Relaxed structures: Mn4Fe3Al

In Mn4Fe3Al, every Fe atom was replaced by Co, Ni, Cu or Ru. Each began in the structure of Mn4Fe3Al, and the atoms and the lattice relaxed within its symmetry.

Mn4Fe3Al (Immm), spin-polarized, relaxed in r2SCAN (VASP) (doubtful):
{"group": "Immm", "cell": {"a": 4.325, "b": 4.356, "c": 11.498}, "sites": [["Al", "2c", 0, 0, 0.5], ["Fe", "2a", 0, 0, 0], ["Fe", "4j", 0, 0.5, 0.3835], ["Mn", "4i", 0, 0, 0.2465], ["Mn", "4j", 0, 0.5, 0.1242]]}

Mn4Ru3Al (Immm), held on the lattice of Mn4Fe3Al, spin-polarized, relaxed in PBEsol (Quantum ESPRESSO):
{"group": "Immm", "cell": {"a": 3.886, "b": 3.914, "c": 11.473}, "sites": [["Al", "2c", 0, 0, 0.5], ["Mn", "4i", 0, 0, 0.253], ["Mn", "4j", 0, 0.5, 0.1333], ["Ru", "2a", 0, 0, 0], ["Ru", "4j", 0, 0.5, 0.3671]]}
